Relaxed structures: MoSBr

One point defect at a time was put into MoSBr: S vacancy; Br vacancy; Br-on-Mo antisite. The perfect cell has 24 atoms. Its lattice was held, and the atoms relaxed.

A neutral S vacancy in MoSBr (F-43m), 24-atom cell, relaxed in PBE (VASP):
23
Lattice="-5.0326 0 5.0326 -5.0326 0 -5.0326 0 -10.0652 0" pbc="T T T"
Mo -5.942 -6.006 -4.073
Mo -4.072 -4.141 -4.072
Br -6.291 -8.742 -3.732
S -6.348 -3.728 -3.714
Br -3.724 -1.254 -3.724
Br -8.764 -8.742 -1.258
S -3.715 -8.731 -1.322
S -1.317 -6.372 -1.317
Br -6.319 -6.314 -1.286
Br -3.746 -3.777 -1.322
S -8.747 -3.728 -1.316
S -6.354 -1.3 -1.321
Br -1.297 -1.308 -1.297
Mo -6.017 -9.062 -0.984
Mo -1 -4.053 -1
Mo -4.048 -0.972 -0.993
Mo -9.106 -6.006 -0.91
Mo -4.048 -9.059 0.984
Mo -6.025 -0.972 0.985
S -6.354 -8.731 1.318
Br -3.756 -6.353 1.276
Br -6.355 -3.777 1.286
S -3.72 -1.306 1.313

A neutral Br vacancy in MoSBr (F-43m), 24-atom cell, spin-polarized, relaxed in PBE (VASP):
23
Lattice="-5.0326 0 5.0326 -5.0326 0 -5.0326 0 -10.0652 0" pbc="T T T"
Br -3.749 -1.358 -3.675
S -3.73 -8.716 -1.302
Br -6.308 -6.308 -1.303
Br -1.358 -1.358 -1.284
S -6.341 -1.32 -1.316
Mo -6.034 -9.069 -0.973
Mo -4.054 -0.935 -0.978
Mo -9.06 -4.055 0.94
Mo -4.06 -9.069 1.002
Mo -0.971 -6.006 0.971
Mo -6.023 -0.989 0.99
S -6.367 -8.754 1.334
Br -1.303 -8.765 1.303
S -8.733 -6.342 1.317
Br -3.73 -6.308 1.275
Br -6.364 -3.75 1.331
S -1.293 -3.699 1.293
S -3.717 -1.32 1.308
Br -3.744 -8.772 3.744
S -6.35 -6.342 3.7
S -3.686 -3.725 3.686
Mo -4.035 -6.033 4.035
Mo -5.973 -4.055 4.027

A neutral Br-on-Mo antisite in MoSBr (F-43m), 24-atom cell, spin-polarized, relaxed in PBE (VASP):
24
Lattice="-5.0326 0 5.0326 -5.0326 0 -5.0326 0 -10.0652 0" pbc="T T T"
Mo -4.105 -4.077 -4.017
S -3.765 -8.765 -1.267
Br -3.768 -3.769 -1.264
S -6.372 -1.347 -1.277
Br -6.398 -6.439 -1.171
Mo -6.076 -9.105 -0.95
Mo -4.07 -1.013 -0.963
Mo -1.015 -4.077 -0.928
Br -0.842 -5.994 0.842
Mo -4.083 -9.105 1.044
Mo -6.047 -1.009 1.014
S -1.23 -3.142 1.23
S -8.197 -6.237 1.276
Br -6.316 -3.621 1.284
Br -8.724 -1.287 1.315
S -3.755 -1.347 1.34
Br -1.399 -9.078 1.399
S -6.388 -8.783 1.356
Br -3.861 -6.439 1.366
S -6.309 -6.237 3.165
S -3.749 -3.758 3.749
Br -6.347 -1.287 3.691
Br -3.822 -8.811 3.822
Mo -4.077 -6.055 4.077
